Relaxed structures: MgAl2

In MgAl2, one Al atom in 24 (next to 6 Al and 6 Mg) was replaced by Ni or Cd. All runs used one cell of 36 atoms, in which the atoms and the lattice relaxed.

MgAl2 (Cmcm), relaxed in PBE (VASP):
{"group": "Cmcm", "cell": {"a": 4.158, "b": 12.546, "c": 4.223}, "sites": [["Al", "4c", 0, 0.249, 0.75], ["Al", "4c", 0, 0.4109, 0.25], ["Mg", "4c", 0, 0.0845, 0.25]]}

Ni substituting for Al (next to 6 Al and 6 Mg) in MgAl2 (Cmcm), 1 in 24, relaxed in PBE (VASP):
{"group": "Amm2", "cell": {"a": 8.438, "b": 12.265, "c": 12.746}, "sites": [["Al", "2a", 0, 0, 0.097], ["Al", "2b", 0.5, 0, 0.0942], ["Al", "2b", 0.5, 0, 0.7409], ["Al", "4c", 0.2552, 0, 0.9472], ["Al", "4c", 0.2593, 0, 0.5711], ["Al", "4d", 0, 0.1716, 0.2521], ["Al", "4d", 0, 0.1765, 0.5766], ["Al", "4e", 0.5, 0.1664, 0.5862], ["Al", "4e", 0.5, 0.1748, 0.2487], ["Al", "8f", 0.2499, 0.1748, 0.4151], ["Al", "8f", 0.2519, 0.1726, 0.0917], ["Mg", "2a", 0, 0, 0.4226], ["Mg", "2b", 0.5, 0, 0.4149], ["Mg", "4c", 0.249, 0, 0.2525], ["Mg", "4d", 0, 0.1547, 0.9244], ["Mg", "4e", 0.5, 0.162, 0.9174], ["Mg", "8f", 0.2247, 0.1411, 0.7496], ["Ni", "2a", 0, 0, 0.6528]]}

Cd substituting for Al (next to 6 Al and 6 Mg) in MgAl2 (Cmcm), 1 in 24, relaxed in PBE (VASP):
{"group": "Amm2", "cell": {"a": 8.497, "b": 12.428, "c": 12.646}, "sites": [["Al", "2a", 0, 0, 0.0853], ["Al", "2b", 0.5, 0, 0.0857], ["Al", "2b", 0.5, 0, 0.7447], ["Al", "4c", 0.2547, 0, 0.9283], ["Al", "4c", 0.2552, 0, 0.5789], ["Al", "4d", 0, 0.1672, 0.2448], ["Al", "4d", 0, 0.1692, 0.5816], ["Al", "4e", 0.5, 0.1662, 0.2432], ["Al", "4e", 0.5, 0.1665, 0.5832], ["Al", "8f", 0.2492, 0.167, 0.4213], ["Al", "8f", 0.2495, 0.1674, 0.0832], ["Cd", "2a", 0, 0, 0.7471], ["Mg", "2a", 0, 0, 0.4182], ["Mg", "2b", 0.5, 0, 0.4151], ["Mg", "4c", 0.2488, 0, 0.2486], ["Mg", "4d", 0, 0.166, 0.9189], ["Mg", "4e", 0.5, 0.1676, 0.9183], ["Mg", "8f", 0.2524, 0.167, 0.7485]]}
